Relaxed structures: Ta3Cd2

In Ta3Cd2, a fraction x of the Ta atoms was replaced by Nb. Every composition used one cell of 10 atoms with 6 of these sites, and the atoms and the lattice relaxed.

Ta5NbCd4 (Cmmm), relaxed in PBEsol (VASP):
{"group": "Cmmm", "cell": {"a": 4.758, "b": 16.546, "c": 4.758}, "sites": [["Cd", "4i", 0, 0.1979, 0], ["Cd", "4j", 0, 0.3015, 0.5], ["Nb", "2a", 0, 0, 0], ["Ta", "2c", 0, 0.5, 0.5], ["Ta", "4i", 0, 0.4145, 0], ["Ta", "4j", 0, 0.0855, 0.5]]}

TaNb2Cd2 (I4/mmm), relaxed in r2SCAN (VASP):
{"group": "I4/mmm", "cell": {"a": 3.384, "c": 16.798}, "sites": [["Cd", "4e", 0, 0, 0.1979], ["Nb", "4e", 0, 0, 0.4145], ["Ta", "2a", 0, 0, 0]]}

TaNb2Cd2 (I4/mmm), relaxed in PBEsol (VASP):
{"group": "I4/mmm", "cell": {"a": 3.353, "c": 16.652}, "sites": [["Cd", "4e", 0, 0, 0.1979], ["Nb", "4e", 0, 0, 0.4139], ["Ta", "2a", 0, 0, 0]]}

TaNb5Cd4 (Cmmm), relaxed in PBEsol (VASP):
{"group": "Cmmm", "cell": {"a": 4.745, "b": 16.61, "c": 4.744}, "sites": [["Cd", "4i", 0, 0.1975, 0], ["Cd", "4j", 0, 0.302, 0.5], ["Nb", "2a", 0, 0, 0], ["Nb", "4i", 0, 0.4142, 0], ["Nb", "4j", 0, 0.0857, 0.5], ["Ta", "2c", 0, 0.5, 0.5]]}

Nb3Cd2 (Fmmm), relaxed in r2SCAN (VASP):
{"group": "Fmmm", "cell": {"a": 4.793, "b": 4.794, "c": 16.725}, "sites": [["Cd", "8i", 0, 0, 0.1975], ["Nb", "4a", 0, 0, 0], ["Nb", "8i", 0, 0, 0.4151]]}

Nb3Cd2 (started in Fmmm), relaxed in PBEsol (VASP):
{"group": "I4/mmm", "cell": {"a": 3.356, "c": 16.574}, "sites": [["Cd", "4e", 0, 0, 0.1975], ["Nb", "2a", 0, 0, 0], ["Nb", "4e", 0, 0, 0.4146]]}
